Relaxed structures from a DFT study of interstitial Na in BAs (F-43m)

They can include metastable forms, forms that only their symmetry keeps from distorting, and reference structures, such as a clean host or a free molecule. Many lattices were held, and may come from another functional.

A supercell with the defect (32 As, 32 B and 1 Na atoms, charge +1), relaxed in r2SCAN:
65
Lattice="0 9.573 0 -9.573 0 0 0 0 9.573" pbc="T T T"
B -2.42 2.408 0.015
B -4.777 4.795 0
B -0.015 4.814 0.015
B -7.165 7.152 0.015
B -2.402 7.17 0
B -4.759 9.557 0.015
B -7.113 2.459 0.066
B -0.065 9.507 0.065
As -3.59 1.196 1.211
As -5.949 3.624 1.23
As -1.198 3.591 1.198
As -8.376 5.983 1.211
As -3.59 5.983 1.198
As -1.23 8.343 1.23
As -5.982 8.375 1.198
As -8.376 1.196 1.3
B -2.402 0 2.402
B -4.777 2.393 2.402
B -0.015 2.408 2.421
B -7.18 4.795 2.402
B -2.394 4.787 2.394
B -4.786 7.179 2.394
B 0 7.17 2.402
B -7.165 9.558 2.421
As -5.969 1.196 3.59
As -1.211 1.196 3.59
As -8.376 3.604 3.59
As -3.59 3.591 3.59
As -5.982 5.983 3.59
As -1.198 5.983 3.59
As -8.376 8.362 3.59
As -3.59 8.375 3.59
B -4.777 0 4.777
B -7.165 2.408 4.759
B -2.402 2.393 4.777
B -4.786 4.787 4.786
B 0 4.795 4.777
B -7.18 7.17 4.777
B -2.394 7.179 4.786
B -0.015 9.558 4.759
As -8.376 1.196 5.88
As -1.23 3.623 5.949
As -5.949 8.342 5.949
As -3.59 1.196 5.969
As -5.982 3.591 5.982
As -8.376 5.983 5.969
As -3.59 5.983 5.982
As -1.198 8.375 5.982
B -0.066 2.459 7.114
B -7.114 9.507 7.114
B -4.759 2.408 7.165
B -7.164 4.814 7.165
B -2.402 4.795 7.18
B -4.777 7.17 7.18
B -0.015 7.152 7.165
B -2.42 9.558 7.165
Na -8.375 1.197 8.377
As -5.879 1.196 8.376
As -1.299 1.196 8.376
As -3.59 3.604 8.376
As -8.376 3.693 8.376
As -5.969 5.983 8.376
As -1.211 5.983 8.376
As -8.376 8.273 8.376
As -3.59 8.362 8.376

A supercell with the defect (108 As, 108 B and 1 Na atoms, charge +1), relaxed in r2SCAN:
217
Lattice="0 14.3596 0 -14.3596 0 0 0 0 14.3596" pbc="T T T"
B -7.174 2.395 0.002
B -2.429 2.41 0.017
B -9.557 4.802 -0.001
B -4.793 4.795 0.002
B -0.017 4.822 0.017
B -11.964 7.185 0.002
B -7.175 7.184 0
B -2.401 7.186 0.002
B -9.565 9.567 0.002
B -4.791 9.569 0.001
B -0.002 9.568 0.002
B -11.949 11.931 0.017
B -7.173 11.958 0.002
B -2.409 11.95 0
B -9.537 14.343 0.017
B -4.792 14.358 0.002
B -11.898 2.462 0.067
B -0.07 14.289 0.07
As -8.361 1.198 1.209
As -3.606 1.195 1.209
As -10.731 3.629 1.236
As -5.983 3.593 1.2
As -1.2 3.593 1.2
As -13.162 5.998 1.209
As -8.367 5.992 1.2
As -3.593 5.985 1.199
As -10.767 8.376 1.2
As -5.983 8.376 1.199
As -1.2 8.376 1.2
As -13.165 10.754 1.209
As -8.374 10.767 1.199
As -3.6 10.76 1.2
As -1.237 13.122 1.237
As -10.766 13.159 1.2
As -5.984 13.159 1.2
As -13.164 1.196 1.306
B -2.409 0 2.409
B -9.558 2.393 2.408
B -4.793 2.395 2.401
B -0.017 2.41 2.429
B -11.967 4.802 2.408
B -7.177 4.789 2.395
B -2.396 4.79 2.396
B -9.57 7.182 2.395
B -4.787 7.181 2.395
B -0.002 7.186 2.401
B -11.964 9.567 2.401
B -7.179 9.572 2.395
B -2.396 9.571 2.396
B -9.57 11.963 2.396
B -4.789 11.964 2.396
B 0 11.95 2.409
B -11.949 14.342 2.429
B -7.173 14.358 2.401
As -10.758 1.197 3.605
As -5.983 1.196 3.597
As -1.209 1.195 3.606
As -13.162 3.601 3.605
As -8.368 3.593 3.599
As -3.593 3.591 3.593
As -10.767 5.992 3.599
As -5.983 5.985 3.592
As -1.199 5.985 3.593
As -13.163 8.376 3.597
As -8.375 8.377 3.592
As -3.592 8.375 3.592
As -10.768 10.767 3.593
As -5.984 10.767 3.592
As -1.2 10.76 3.6
As -13.165 13.15 3.606
As -8.374 13.161 3.593
As -3.6 13.159 3.6
B -4.791 -0.001 4.791
B -11.964 2.395 4.791
B -7.175 2.394 4.79
B -2.401 2.395 4.793
B -9.57 4.789 4.788
B -4.787 4.789 4.787
B -0.002 4.795 4.793
B -11.965 7.184 4.79
B -7.179 7.181 4.787
B -2.395 7.181 4.787
B -9.571 9.572 4.787
B -4.787 9.572 4.787
B -0.001 9.569 4.791
B -11.964 11.958 4.793
B -7.179 11.964 4.787
B -2.396 11.964 4.789
B -9.565 14.358 4.793
B -0.002 14.358 4.792
As -13.163 1.196 5.983
As -8.37 1.196 5.983
As -3.597 1.196 5.983
As -10.766 3.593 5.983
As -5.983 3.592 5.983
As -1.2 3.593 5.983
As -13.163 5.99 5.983
As -8.375 5.985 5.984
As -3.592 5.985 5.983
As -10.768 8.376 5.983
As -5.983 8.376 5.983
As -1.199 8.376 5.983
As -13.163 10.763 5.983
As -8.375 10.767 5.983
As -3.592 10.767 5.984
As -10.767 13.159 5.983
As -5.983 13.161 5.983
As -1.2 13.159 5.984
B -7.175 0 7.175
B -9.565 2.396 7.173
B -4.79 2.394 7.175
B -0.002 2.395 7.174
B -11.964 4.795 7.173
B -7.178 4.789 7.178
B -2.395 4.789 7.177
B -9.57 7.181 7.178
B -4.787 7.181 7.179
B 0 7.184 7.175
B -11.965 9.569 7.175
B -7.179 9.573 7.179
B -2.395 9.572 7.179
B -9.57 11.964 7.177
B -4.787 11.964 7.179
B -0.002 11.958 7.173
B -11.964 14.358 7.174
B -2.401 14.358 7.173
As -10.758 1.196 8.361
As -5.983 1.196 8.37
As -1.209 1.198 8.361
As -13.164 3.602 8.361
As -8.373 3.592 8.373
As -3.599 3.593 8.367
As -10.768 5.986 8.373
As -5.984 5.985 8.375
As -1.2 5.992 8.367
As -13.163 8.376 8.37
As -8.375 8.376 8.375
As -3.592 8.377 8.375
As -10.767 10.76 8.367
As -5.983 10.767 8.375
As -1.199 10.767 8.374
As -13.162 13.151 8.361
As -8.367 13.16 8.367
As -3.593 13.161 8.374
B -11.948 2.411 9.537
B -0.017 14.343 9.537
B -9.557 0.001 9.557
B -7.173 2.396 9.565
B -2.408 2.393 9.557
B -9.569 4.79 9.569
B -4.788 4.789 9.57
B 0.001 4.802 9.557
B -11.964 7.187 9.564
B -7.178 7.181 9.57
B -2.395 7.182 9.57
B -9.57 9.571 9.57
B -4.787 9.572 9.571
B -0.002 9.567 9.565
B -11.967 11.951 9.557
B -7.177 11.964 9.57
B -2.396 11.963 9.57
B -4.793 14.358 9.565
As -13.162 1.197 10.66
As -1.236 3.629 10.73
As -10.731 13.123 10.731
As -8.361 1.196 10.758
As -3.606 1.197 10.758
As -10.765 3.594 10.765
As -5.983 3.593 10.766
As -13.164 5.999 10.757
As -8.373 5.986 10.768
As -3.599 5.992 10.767
As -10.766 8.376 10.766
As -5.983 8.376 10.768
As -1.2 8.376 10.767
As -13.162 10.754 10.758
As -8.367 10.76 10.767
As -3.593 10.767 10.768
As -5.983 13.159 10.767
As -1.2 13.159 10.766
B -9.537 2.411 11.948
B -0.068 2.462 11.897
B -11.948 4.822 11.948
B -0.017 11.931 11.949
B -11.897 14.292 11.897
B -2.429 14.342 11.949
B -4.791 2.395 11.964
B -7.173 4.795 11.964
B -2.408 4.802 11.967
B -9.565 7.187 11.964
B -4.79 7.184 11.965
B -0.002 7.185 11.964
B -11.964 9.568 11.964
B -7.175 9.569 11.965
B -2.401 9.567 11.964
B -9.557 11.951 11.967
B -4.793 11.958 11.964
B -7.174 14.358 11.964
Na -13.164 1.196 13.163
As -10.66 1.197 13.162
As -5.983 1.196 13.163
As -1.307 1.196 13.164
As -8.361 3.602 13.164
As -3.606 3.602 13.162
As -13.162 3.699 13.162
As -10.758 5.999 13.164
As -5.983 5.99 13.163
As -1.209 5.998 13.162
As -13.163 8.376 13.163
As -8.37 8.376 13.163
As -3.597 8.376 13.163
As -10.758 10.754 13.162
As -5.983 10.763 13.163
As -1.209 10.754 13.165
As -13.164 13.053 13.164
As -8.361 13.151 13.162
As -3.606 13.15 13.165

A supercell with the defect (32 As, 32 B and 1 Na atoms, charge +1), relaxed in HSE06 with r2SCAN's correction to the forces for the k-mesh:
65
Lattice="0 9.5368 0 -9.5368 0 0 0 0 9.5368" pbc="T T T"
B -2.41 2.4 0.014
B -0.015 4.797 0.014
B -7.136 7.126 0.014
B -4.74 9.522 0.014
B -7.087 2.45 0.063
B -0.063 9.474 0.063
As -3.577 1.191 1.207
As -5.928 3.609 1.227
As -1.195 3.577 1.194
As -8.346 5.959 1.207
As -3.577 5.959 1.194
As -5.96 8.342 1.194
As -1.227 8.31 1.226
As -8.346 1.191 1.297
B -2.392 0.001 2.392
B -4.758 2.385 2.392
B -0.015 2.401 2.41
B -7.152 4.778 2.392
B -2.384 4.77 2.383
B -9.536 7.145 2.392
B -4.767 7.153 2.383
B -7.136 9.522 2.41
As -5.947 1.191 3.577
As -1.207 1.191 3.577
As -8.346 3.589 3.577
As -3.577 3.576 3.577
As -5.96 5.959 3.577
As -1.194 5.959 3.577
As -8.346 8.329 3.577
As -3.577 8.342 3.577
B -7.136 2.4 4.74
B -0.015 9.522 4.74
B -4.759 0.001 4.758
B -2.392 2.385 4.758
B -4.767 4.77 4.766
B 0.001 4.778 4.758
B -7.152 7.144 4.758
B -2.384 7.153 4.766
As -8.346 1.191 5.858
As -3.577 1.191 5.947
As -1.227 3.609 5.928
As -8.346 5.959 5.947
As -5.928 8.309 5.927
As -5.96 3.576 5.96
As -3.577 5.959 5.96
As -1.195 8.342 5.96
B -4.74 2.4 7.136
B -0.063 2.449 7.087
B -7.136 4.797 7.136
B -0.015 7.126 7.136
B -7.087 9.474 7.087
B -2.41 9.522 7.136
B -2.392 4.778 7.151
B -4.759 7.144 7.151
Na -8.343 1.193 8.345
As -5.857 1.191 8.346
As -1.296 1.191 8.346
As -3.577 3.589 8.345
As -8.346 3.679 8.346
As -5.947 5.959 8.345
As -1.207 5.959 8.345
As -8.346 8.24 8.346
As -3.577 8.329 8.345
B -4.759 4.778 9.536
B -2.392 7.144 9.535

A supercell with the defect (32 As, 32 B and 1 Na atoms, charge +1), relaxed in PBEsol with r2SCAN's correction to the forces for the k-mesh:
65
Lattice="0 9.5552 0 -9.5552 0 0 0 0 9.5552" pbc="T T T"
B -2.416 2.405 0.015
B -0.015 4.806 0.015
B -7.149 7.139 0.015
B -4.749 9.54 0.015
B -7.1 2.455 0.064
B -0.064 9.491 0.064
As -3.584 1.193 1.21
As -5.938 3.617 1.231
As -1.197 3.584 1.197
As -8.362 5.971 1.21
As -3.584 5.971 1.196
As -1.23 8.325 1.23
As -5.971 8.358 1.197
As -8.362 1.193 1.301
B -2.397 0.001 2.397
B -4.767 2.389 2.397
B -0.015 2.406 2.416
B -7.166 4.788 2.397
B -2.389 4.779 2.388
B -4.776 7.166 2.388
B 0.001 7.158 2.397
B -7.149 9.54 2.416
As -5.958 1.193 3.584
As -1.21 1.193 3.584
As -8.362 3.597 3.584
As -3.584 3.583 3.584
As -5.972 5.971 3.584
As -1.197 5.971 3.584
As -8.362 8.345 3.584
As -3.584 8.358 3.584
B -7.149 2.406 4.748
B -0.015 9.54 4.748
B -4.768 0.001 4.767
B -2.397 2.389 4.767
B -4.776 4.779 4.776
B 0.001 4.787 4.767
B -7.166 7.158 4.767
B -2.389 7.166 4.776
As -8.362 1.193 5.867
As -1.23 3.617 5.938
As -5.938 8.324 5.938
As -3.584 1.193 5.958
As -5.971 3.584 5.971
As -8.362 5.971 5.958
As -3.584 5.971 5.971
As -1.197 8.358 5.971
B -4.748 2.406 7.149
B -0.064 2.455 7.1
B -7.149 4.806 7.149
B -0.015 7.139 7.149
B -7.1 9.491 7.1
B -2.416 9.54 7.149
B -2.397 4.787 7.165
B -4.767 7.158 7.165
Na -8.359 1.196 8.361
As -5.867 1.193 8.361
As -1.3 1.193 8.362
As -3.584 3.597 8.361
As -8.361 3.688 8.362
As -5.958 5.971 8.361
As -1.21 5.971 8.361
As -8.362 8.254 8.362
As -3.584 8.345 8.361
B -4.768 4.787 9.554
B -2.397 7.158 9.554
